Relaxed structures: AuInSn2

In AuInSn2, every Au atom was replaced by Co, Ni, Cu or Ag. Each began in the structure of AuInSn2, and the atoms and the lattice relaxed within its symmetry.

AuInSn2 (P-6m2), relaxed in WC (GPAW):
{"group": "P-6m2", "cell": {"a": 4.374, "c": 12.271}, "sites": [["Au", "2g", 0, 0, 0.3826], ["In", "2g", 0, 0, 0.1369], ["Sn", "1e", "2/3", "1/3", 0], ["Sn", "1f", "2/3", "1/3", 0.5], ["Sn", "2h", "1/3", "2/3", 0.2848]]}

AuInSn2 (P-6m2), relaxed in LDA (SIESTA):
{"group": "P-6m2", "cell": {"a": 4.36, "c": 12.124}, "sites": [["Au", "2g", 0, 0, 0.3834], ["In", "2g", 0, 0, 0.1375], ["Sn", "1e", "2/3", "1/3", 0], ["Sn", "1f", "2/3", "1/3", 0.5], ["Sn", "2h", "1/3", "2/3", 0.2847]]}

CoInSn2 (P-6m2), relaxed in PBEsol (VASP):
{"group": "P-6m2", "cell": {"a": 4.17, "c": 11.513}, "sites": [["Co", "2g", 0, 0, 0.3938], ["In", "2g", 0, 0, 0.1588], ["Sn", "1e", "2/3", "1/3", 0], ["Sn", "1f", "2/3", "1/3", 0.5], ["Sn", "2h", "1/3", "2/3", 0.3219]]}

CoInSn2 (P-6m2), relaxed in LDA (SIESTA):
{"group": "P-6m2", "cell": {"a": 4.179, "c": 11.141}, "sites": [["Co", "2g", 0, 0, 0.3928], ["In", "2g", 0, 0, 0.1547], ["Sn", "1e", "2/3", "1/3", 0], ["Sn", "1f", "2/3", "1/3", 0.5], ["Sn", "2h", "1/3", "2/3", 0.3198]]}

NiInSn2 (P-6m2), relaxed in PBEsol (VASP):
{"group": "P-6m2", "cell": {"a": 4.206, "c": 11.485}, "sites": [["In", "2g", 0, 0, 0.1555], ["Ni", "2g", 0, 0, 0.3925], ["Sn", "1e", "2/3", "1/3", 0], ["Sn", "1f", "2/3", "1/3", 0.5], ["Sn", "2h", "1/3", "2/3", 0.3162]]}

NiInSn2 (P-6m2), relaxed in LDA (SIESTA):
{"group": "P-6m2", "cell": {"a": 4.167, "c": 11.428}, "sites": [["In", "2g", 0, 0, 0.156], ["Ni", "2g", 0, 0, 0.3931], ["Sn", "1e", "2/3", "1/3", 0], ["Sn", "1f", "2/3", "1/3", 0.5], ["Sn", "2h", "1/3", "2/3", 0.3154]]}

CuInSn2 (P-6m2), relaxed in r2SCAN (VASP):
{"group": "P-6m2", "cell": {"a": 4.265, "c": 11.99}, "sites": [["Cu", "2g", 0, 0, 0.3938], ["In", "2g", 0, 0, 0.1515], ["Sn", "1e", "2/3", "1/3", 0], ["Sn", "1f", "2/3", "1/3", 0.5], ["Sn", "2h", "1/3", "2/3", 0.3057]]}

CuInSn2 (P-6m2), relaxed in PBEsol (VASP):
{"group": "P-6m2", "cell": {"a": 4.237, "c": 11.892}, "sites": [["Cu", "2g", 0, 0, 0.3938], ["In", "2g", 0, 0, 0.1514], ["Sn", "1e", "2/3", "1/3", 0], ["Sn", "1f", "2/3", "1/3", 0.5], ["Sn", "2h", "1/3", "2/3", 0.305]]}

CuInSn2 (P-6m2), relaxed in LDA (SIESTA):
{"group": "P-6m2", "cell": {"a": 4.211, "c": 11.785}, "sites": [["Cu", "2g", 0, 0, 0.3949], ["In", "2g", 0, 0, 0.1513], ["Sn", "1e", "2/3", "1/3", 0], ["Sn", "1f", "2/3", "1/3", 0.5], ["Sn", "2h", "1/3", "2/3", 0.3037]]}

AgInSn2 (P-6m2), relaxed in PBEsol (VASP):
{"group": "P-6m2", "cell": {"a": 4.405, "c": 12.078}, "sites": [["Ag", "2g", 0, 0, 0.385], ["In", "2g", 0, 0, 0.1396], ["Sn", "1e", "2/3", "1/3", 0], ["Sn", "1f", "2/3", "1/3", 0.5], ["Sn", "2h", "1/3", "2/3", 0.285]]}

AgInSn2 (P-6m2), relaxed in WC (GPAW):
{"group": "P-6m2", "cell": {"a": 4.399, "c": 12.082}, "sites": [["Ag", "2g", 0, 0, 0.3848], ["In", "2g", 0, 0, 0.1393], ["Sn", "1e", "2/3", "1/3", 0], ["Sn", "1f", "2/3", "1/3", 0.5], ["Sn", "2h", "1/3", "2/3", 0.2841]]}

AgInSn2 (P-6m2), relaxed in LDA (SIESTA):
{"group": "P-6m2", "cell": {"a": 4.423, "c": 11.734}, "sites": [["Ag", "2g", 0, 0, 0.3839], ["In", "2g", 0, 0, 0.1376], ["Sn", "1e", "2/3", "1/3", 0], ["Sn", "1f", "2/3", "1/3", 0.5], ["Sn", "2h", "1/3", "2/3", 0.2832]]}

NiInSn2 (P-6m2), held on the lattice of AuInSn2, relaxed in r2SCAN (VASP):
{"group": "P-6m2", "cell": {"a": 4.411, "c": 12.324}, "sites": [["In", "2g", 0, 0, 0.167], ["Ni", "2g", 0, 0, 0.3973], ["Sn", "1e", "2/3", "1/3", 0], ["Sn", "1f", "2/3", "1/3", 0.5], ["Sn", "2h", "1/3", "2/3", 0.3286]]}

NiInSn2 (P-6m2), held on the lattice of AuInSn2, relaxed in PBEsol (VASP):
{"group": "P-6m2", "cell": {"a": 4.377, "c": 12.245}, "sites": [["In", "2g", 0, 0, 0.167], ["Ni", "2g", 0, 0, 0.3976], ["Sn", "1e", "2/3", "1/3", 0], ["Sn", "1f", "2/3", "1/3", 0.5], ["Sn", "2h", "1/3", "2/3", 0.3284]]}

NiInSn2 (P-6m2), held on the lattice of AuInSn2, relaxed in LDA (SIESTA):
{"group": "P-6m2", "cell": {"a": 4.36, "c": 12.124}, "sites": [["In", "2g", 0, 0, 0.1675], ["Ni", "2g", 0, 0, 0.398], ["Sn", "1e", "2/3", "1/3", 0], ["Sn", "1f", "2/3", "1/3", 0.5], ["Sn", "2h", "1/3", "2/3", 0.3277]]}
